Relaxed structures: MgCuP

Films of MgCuP with (11-20) faces were cut to different thicknesses. Each has the bulk's composition, and bare surfaces. Indices refer to the conventional cell of the ordered crystal (P63mc). The in-plane lattice was held at the bulk's, and all atoms relaxed.

MgCuP (P63mc), relaxed in HSE06:
{"group": "P6_3mc", "cell": {"a": 3.983, "c": 6.575}, "sites": [["Cu", "2b", "1/3", "2/3", 0.2004], ["Mg", "2a", 0, 0, 0.4989], ["P", "2b", "1/3", "2/3", 0.8023]]}

The (11-20) surface of MgCuP (P63mc), 3.9 Å film, relaxed in HSE06:
12
Lattice="6.5764 0 0 0 6.8982 0 0 0 14.9705" pbc="T T F"
Cu 5.33 0.973 6.408
Cu 2.042 5.925 6.408
P 1.292 1.322 6.501
P 4.58 5.576 6.501
Mg 3.233 3.423 6.658
Mg 6.522 3.476 6.658
Mg 6.522 0.026 8.312
Mg 3.233 6.872 8.312
P 4.58 2.127 8.47
P 1.292 4.771 8.47
Cu 2.042 2.476 8.563
Cu 5.33 4.422 8.563

The (11-20) surface of MgCuP (P63mc), 3.9 Å film, relaxed in PBEsol:
12
Lattice="6.5384 0 0 0 6.8259 0 0 0 14.9705" pbc="T T F"
P 1.205 1.191 6.506
Mg 3.275 3.355 6.471
Mg 0.006 3.471 6.471
P 4.474 5.635 6.506
Cu 5.318 1.03 6.581
Cu 2.049 5.796 6.581
Cu 2.049 2.383 8.389
Cu 5.318 4.443 8.389
Mg 0.006 0.058 8.5
P 4.474 2.222 8.465
P 1.205 4.604 8.465
Mg 3.275 6.768 8.5

The (11-20) surface of MgCuP (P63mc), 3.9 Å film, relaxed in r2SCAN:
12
Lattice="6.5794 0 0 0 6.8506 0 0 0 14.9705" pbc="T T F"
Cu 5.351 1.019 6.541
P 1.231 1.234 6.501
Mg 3.277 3.382 6.539
Mg 6.567 3.468 6.539
P 4.52 5.617 6.501
Cu 2.062 5.832 6.541
Mg 6.567 0.043 8.432
Cu 2.062 2.406 8.429
Cu 5.351 4.444 8.429
Mg 3.277 6.807 8.432
P 4.52 2.192 8.47
P 1.231 4.659 8.47

The (11-20) surface of MgCuP (P63mc), 3.9 Å film, relaxed in r2SCAN+rVV10:
12
Lattice="6.5439 0 0 0 6.8351 0 0 0 14.9705" pbc="T T F"
Cu 5.326 1.015 6.536
P 1.225 1.24 6.498
Mg 3.255 3.348 6.515
Mg 6.527 3.487 6.515
P 4.497 5.595 6.498
Cu 2.054 5.82 6.536
Cu 2.054 2.403 8.434
Cu 5.326 4.432 8.434
Mg 6.527 0.069 8.455
P 4.497 2.177 8.472
P 1.225 4.658 8.472
Mg 3.255 6.766 8.455

The (11-20) surface of MgCuP (P63mc), 5.9 Å film, relaxed in HSE06:
18
Lattice="6.5764 0 0 0 6.8982 0 0 0 16.9409" pbc="T T F"
Cu 3.004 0.051 5.804
Cu 6.292 6.847 5.804
P 1.31 1.46 6.218
P 4.598 5.438 6.218
Mg 3.026 3.267 6.749
Mg 6.314 3.632 6.749
Mg 2.78 0.352 8.47
Cu 0.752 1.966 8.47
P 4.777 2.231 8.47
P 1.488 4.668 8.47
Cu 4.041 4.932 8.47
Mg 6.068 6.546 8.47
Mg 3.026 3.267 10.192
Mg 6.314 3.632 10.192
P 1.31 1.46 10.723
P 4.598 5.438 10.723
Cu 3.004 0.051 11.137
Cu 6.292 6.847 11.137

The (11-20) surface of MgCuP (P63mc), 5.9 Å film, relaxed in PBEsol:
18
Lattice="6.5384 0 0 0 6.8259 0 0 0 16.9409" pbc="T T F"
Cu 2.989 0.15 5.855
Cu 6.258 6.676 5.855
P 1.226 1.414 6.236
P 4.495 5.412 6.236
Mg 3.034 3.161 6.724
Mg 6.303 3.665 6.724
Mg 2.784 0.306 8.47
Cu 0.774 2.01 8.47
P 4.798 2.245 8.47
P 1.529 4.581 8.47
Cu 4.044 4.816 8.47
Mg 6.054 6.52 8.47
Mg 3.034 3.161 10.217
Mg 6.303 3.665 10.217
P 1.226 1.414 10.705
P 4.495 5.412 10.705
Cu 2.989 0.15 11.086
Cu 6.258 6.676 11.086

The (11-20) surface of MgCuP (P63mc), 5.9 Å film, relaxed in r2SCAN:
18
Lattice="6.5794 0 0 0 6.8506 0 0 0 16.9409" pbc="T T F"
Cu 3.01 0.103 5.842
Cu 6.299 6.748 5.842
P 1.276 1.427 6.228
P 4.566 5.424 6.228
Mg 3.038 3.214 6.739
Mg 6.327 3.636 6.739
Mg 2.787 0.326 8.47
Cu 0.762 1.973 8.47
P 4.802 2.24 8.47
P 1.513 4.61 8.47
Cu 4.051 4.877 8.47
Mg 6.077 6.525 8.47
Mg 3.038 3.214 10.202
Mg 6.327 3.636 10.202
P 1.276 1.427 10.713
P 4.566 5.424 10.713
Cu 3.01 0.103 11.099
Cu 6.299 6.748 11.099

The (11-20) surface of MgCuP (P63mc), 5.9 Å film, relaxed in r2SCAN+rVV10:
18
Lattice="6.5439 0 0 0 6.8351 0 0 0 16.9409" pbc="T T F"
Cu 2.993 0.11 5.842
Cu 6.265 6.725 5.842
P 1.262 1.427 6.23
P 4.534 5.408 6.23
Mg 3.028 3.203 6.731
Mg 6.3 3.632 6.731
Mg 2.778 0.328 8.47
Cu 0.751 1.976 8.47
P 4.779 2.233 8.47
P 1.507 4.602 8.47
Cu 4.023 4.859 8.47
Mg 6.05 6.507 8.47
Mg 3.028 3.203 10.21
Mg 6.3 3.632 10.21
P 1.262 1.427 10.711
P 4.534 5.408 10.711
Cu 2.993 0.11 11.099
Cu 6.265 6.725 11.099

The (11-20) surface of MgCuP (P63mc), 7.9 Å film, relaxed in HSE06:
24
Lattice="6.5764 0 0 0 6.8982 0 0 0 18.9114" pbc="T T F"
Cu 6.12 0.102 5.741
Cu 2.832 6.796 5.741
P 1.281 1.44 6.229
P 4.57 5.458 6.229
Mg 6.125 3.221 6.716
Mg 2.837 3.677 6.716
Mg 6.543 0.155 8.351
P 4.369 2.276 8.403
P 1.081 4.622 8.403
Mg 3.255 6.743 8.351
Cu 1.847 2.169 8.532
Cu 5.135 4.729 8.532
Cu 5.135 1.28 10.38
Cu 1.847 5.618 10.38
P 1.081 1.173 10.509
P 4.369 5.725 10.509
Mg 3.255 3.294 10.56
Mg 6.543 3.605 10.56
Mg 2.837 0.228 12.195
Mg 6.125 6.67 12.195
P 4.57 2.009 12.682
P 1.281 4.889 12.682
Cu 2.832 3.347 13.171
Cu 6.12 3.551 13.171

The (11-20) surface of MgCuP (P63mc), 7.9 Å film, relaxed in PBEsol:
24
Lattice="6.5384 0 0 0 6.8259 0 0 0 18.9114" pbc="T T F"
Cu 6.123 0.167 5.804
Cu 2.854 6.658 5.804
P 1.359 1.396 6.263
P 4.628 5.43 6.263
Mg 6.087 3.134 6.705
Mg 2.818 3.692 6.705
Mg 6.428 0.131 8.373
P 4.33 2.281 8.434
P 1.061 4.545 8.434
Mg 3.159 6.694 8.373
Cu 1.806 2.171 8.524
Cu 5.075 4.655 8.524
Cu 5.075 1.242 10.387
Cu 1.806 5.584 10.387
P 1.061 1.132 10.477
Mg 3.159 3.281 10.538
Mg 6.428 3.544 10.538
P 4.33 5.694 10.477
Mg 2.818 0.279 12.206
Mg 6.087 6.547 12.206
P 4.628 2.017 12.649
P 1.359 4.809 12.649
Cu 2.854 3.245 13.107
Cu 6.123 3.58 13.107

The (11-20) surface of MgCuP (P63mc), 7.9 Å film, relaxed in r2SCAN:
24
Lattice="6.5794 0 0 0 6.8506 0 0 0 18.9114" pbc="T T F"
Cu 6.133 0.139 5.79
Cu 2.844 6.711 5.79
P 1.317 1.409 6.245
P 4.606 5.441 6.245
Mg 6.121 3.171 6.714
Mg 2.831 3.68 6.714
Mg 6.522 0.134 8.361
P 4.359 2.285 8.429
P 1.069 4.566 8.429
Mg 3.232 6.717 8.361
Cu 1.847 2.165 8.532
Cu 5.136 4.685 8.532
Cu 5.136 1.26 10.379
Cu 1.847 5.591 10.379
P 1.069 1.14 10.482
P 4.359 5.71 10.482
Mg 3.232 3.292 10.55
Mg 6.522 3.559 10.55
Mg 2.831 0.255 12.198
Mg 6.121 6.596 12.198
P 4.606 2.016 12.666
P 1.317 4.834 12.666
Cu 2.844 3.286 13.121
Cu 6.133 3.565 13.121

The (11-20) surface of MgCuP (P63mc), 7.9 Å film, relaxed in r2SCAN+rVV10:
24
Lattice="6.5439 0 0 0 6.8351 0 0 0 18.9114" pbc="T T F"
Cu 6.105 0.144 5.788
Cu 2.833 6.691 5.788
P 1.32 1.409 6.25
P 4.591 5.426 6.25
Mg 6.086 3.165 6.705
Mg 2.814 3.67 6.705
Mg 6.468 0.142 8.361
P 4.339 2.275 8.431
P 1.067 4.56 8.431
Mg 3.196 6.693 8.361
Cu 1.838 2.162 8.53
Cu 5.11 4.673 8.53
Cu 5.11 1.255 10.382
Cu 1.838 5.58 10.382
P 1.067 1.142 10.48
P 4.339 5.693 10.48
Mg 3.196 3.275 10.551
Mg 6.468 3.56 10.551
Mg 2.814 0.253 12.207
Mg 6.086 6.583 12.207
P 4.591 2.009 12.661
P 1.32 4.826 12.661
Cu 2.833 3.274 13.123
Cu 6.105 3.561 13.123

The (11-20) surface of MgCuP (P63mc), 9.9 Å film, relaxed in HSE06:
30
Lattice="6.5764 0 0 0 6.8982 0 0 0 20.8818" pbc="T T F"
Cu 2.98 0.007 5.805
Cu 6.268 6.891 5.805
P 1.33 1.428 6.289
P 4.618 5.47 6.289
Mg 3.049 3.289 6.725
Mg 6.337 3.609 6.725
Mg 3.203 0.431 8.427
Mg 6.491 6.467 8.427
P 4.835 2.427 8.476
P 1.547 4.471 8.476
Cu 0.834 2.118 8.579
Cu 4.123 4.78 8.579
P 1.517 0.915 10.441
Cu 5.657 1.282 10.441
Mg 3.061 2.982 10.441
Mg 6.35 3.917 10.441
Cu 2.369 5.616 10.441
P 4.805 5.983 10.441
Cu 0.834 2.118 12.302
Cu 4.123 4.78 12.302
P 4.835 2.427 12.406
P 1.547 4.471 12.406
Mg 3.203 0.431 12.455
Mg 6.491 6.467 12.455
Mg 3.049 3.289 14.157
Mg 6.337 3.609 14.157
P 1.33 1.428 14.592
P 4.618 5.47 14.592
Cu 2.98 0.007 15.077
Cu 6.268 6.891 15.077

The (11-20) surface of MgCuP (P63mc), 9.9 Å film, relaxed in PBEsol:
30
Lattice="6.5384 0 0 0 6.8259 0 0 0 20.8818" pbc="T T F"
Cu 2.935 0.087 5.883
Cu 6.204 6.739 5.883
P 1.232 1.392 6.333
P 4.502 5.434 6.333
Mg 3.058 3.185 6.715
Mg 6.328 3.641 6.715
Mg 3.22 0.424 8.458
P 4.855 2.431 8.492
P 1.586 4.395 8.492
Mg 6.489 6.402 8.458
Cu 0.829 2.106 8.6
Cu 4.098 4.72 8.6
P 1.498 0.887 10.441
Cu 5.632 1.282 10.441
Mg 3.06 2.939 10.441
Mg 6.329 3.887 10.441
Cu 2.363 5.544 10.441
P 4.767 5.939 10.441
Cu 0.829 2.106 12.282
Cu 4.098 4.72 12.282
Mg 3.22 0.424 12.423
P 4.855 2.431 12.39
P 1.586 4.395 12.39
Mg 6.489 6.402 12.423
Mg 3.058 3.185 14.167
Mg 6.328 3.641 14.167
P 1.232 1.392 14.549
P 4.502 5.434 14.549
Cu 2.935 0.087 14.999
Cu 6.204 6.739 14.999

The (11-20) surface of MgCuP (P63mc), 9.9 Å film, relaxed in r2SCAN:
30
Lattice="6.5794 0 0 0 6.8506 0 0 0 20.8818" pbc="T T F"
Cu 2.972 0.061 5.87
Cu 6.262 6.789 5.87
P 1.28 1.401 6.315
P 4.569 5.45 6.315
Mg 3.058 3.235 6.728
Mg 6.348 3.615 6.728
Mg 3.237 0.429 8.455
P 4.856 2.435 8.495
P 1.566 4.416 8.495
Mg 6.527 6.422 8.455
Cu 0.829 2.102 8.594
Cu 4.119 4.749 8.594
P 1.518 0.901 10.441
Cu 5.673 1.278 10.441
Mg 3.062 2.965 10.441
Mg 6.352 3.886 10.441
Cu 2.383 5.573 10.441
P 4.808 5.949 10.441
Cu 0.829 2.102 12.288
Cu 4.119 4.749 12.288
Mg 3.237 0.429 12.427
P 4.856 2.435 12.386
P 1.566 4.416 12.386
Mg 6.527 6.422 12.427
Mg 3.058 3.235 14.154
Mg 6.348 3.615 14.154
P 1.28 1.401 14.567
P 4.569 5.45 14.567
Cu 2.972 0.061 15.012
Cu 6.262 6.789 15.012

The (11-20) surface of MgCuP (P63mc), 9.9 Å film, relaxed in r2SCAN+rVV10:
30
Lattice="6.5439 0 0 0 6.8351 0 0 0 20.8818" pbc="T T F"
Cu 2.957 0.063 5.87
Cu 6.229 6.772 5.87
P 1.271 1.4 6.323
P 4.543 5.435 6.323
Mg 3.051 3.225 6.722
Mg 6.322 3.61 6.722
Mg 3.212 0.427 8.454
P 4.834 2.428 8.495
P 1.562 4.407 8.495
Mg 6.484 6.408 8.454
Cu 0.817 2.1 8.599
Cu 4.089 4.735 8.599
P 1.51 0.898 10.441
Cu 5.641 1.276 10.441
Mg 3.049 2.955 10.441
Mg 6.321 3.88 10.441
Cu 2.369 5.559 10.441
P 4.782 5.937 10.441
Cu 0.817 2.1 12.283
Cu 4.089 4.735 12.283
Mg 3.212 0.427 12.428
P 4.834 2.428 12.386
P 1.562 4.407 12.386
Mg 6.484 6.408 12.428
Mg 3.051 3.225 14.16
Mg 6.322 3.61 14.16
P 1.271 1.4 14.559
P 4.543 5.435 14.559
Cu 2.957 0.063 15.012
Cu 6.229 6.772 15.012
